Crystal record: ZrTi2SnO8 (Imm2)

ZrTi2SnO8 was derived from HfTi3O8 (Immm; itself made from TiO2 by substitution) by replacing 33.3% of the Ti by Sn in an ordered pattern, then replacing Hf by Zr.

We optimised the atoms and lattice with plane-wave PBE in VASP, keeping the symmetry. We then ran MS2 (GPAW) on the result. For comparison we relaxed it with the machine-learned potential SevenNet-0.

Computing times, on virtual CPUs of a shared server
Method | k-points | One run
PBE (VASP) | 6×6×6 | not given
MS2 (GPAW) | 6×6×6 | 16 min on 8 CPUs
SevenNet-0 | n/a | 1 s on 1 CPU
One run is the wall time to compute the 12-atom cell from scratch, at fixed geometry with those k-points, plus any analysis of its bands, orbitals and charges, which differs between methods.

Property | Method and value
Band gap (eV) | PBE gives 1.79, MS2 gives 2.22
Formation energy (eV/atom) | PBE gives −2.749, SevenNet-0 gives −2.757
Volume per atom (Å³) | PBE gives 11.79, SevenNet-0 gives 11.86
Harmonic-mean electron mass (m_e) | PBE gives 0.783, MS2 gives 0.779
Harmonic-mean hole mass (m_e) | PBE gives 2.11, MS2 gives 2.01

In PBE the gap is direct; the valence edge is mainly O p; the conduction edge is mainly Ti d.

At 0 K, SevenNet-0 finds it unstable, with imaginary vibration at the zone centre (down to 95i cm⁻¹).

The crystal is orthorhombic (Imm2). Its primitive cell in fractional coordinates:
a, b, c = 5.693, 5.693, 5.693 Å; α, β, γ = 113.66°, 107.04°, 107.8°
O 0.6921 0.486 0.1781
O 0.8075 0.0438 0.2363
O 0.1925 0.4288 0.2363
O 0.3079 0.486 0.794
O 0.6952 0.0119 0.7071
O 0.8041 0.5704 0.7663
O 0.1959 0.9622 0.7663
O 0.3048 0.0119 0.3167
Sn 0.5 0.7485 0.2485
Ti 0.5 0.2497 0.7497
Ti 0 0.9985 0.9985
Zr 0 0.5021 0.5021

Zr has 6 O at 2.09 to 2.11 Å; Ti has 6 O at 1.95 to 2.07 Å; Sn has 6 O at 2.06 to 2.11 Å.